Relaxed structures: InS

Biaxial strain was applied to a sheet of InS in its plane. Positive strain is tensile. Only the atoms relaxed in the strained cells.

A sheet of InS, +0.8% biaxial strain in its plane, relaxed in PBEsol (GPAW):
4
Lattice="-1.9316 -3.3456 0 3.8631 0 0 0 0 18.1385" pbc="T T F"
S 0 0 6.509
In 1.932 -1.115 7.683
In 1.932 -1.115 10.455
S 0 0 11.63

A sheet of InS, +1.6% biaxial strain in its plane, relaxed in PBEsol (GPAW):
4
Lattice="-1.9469 -3.3721 0 3.8938 0 0 0 0 18.1385" pbc="T T F"
S 0 0 6.526
In 1.947 -1.124 7.683
In 1.947 -1.124 10.456
S 0 0 11.613

A sheet of InS, +2.4% biaxial strain in its plane, relaxed in PBEsol (GPAW):
4
Lattice="-1.9622 -3.3987 0 3.9245 0 0 0 0 18.1385" pbc="T T F"
S 0 0 6.543
In 1.962 -1.133 7.682
In 1.962 -1.133 10.457
S 0 0 11.596
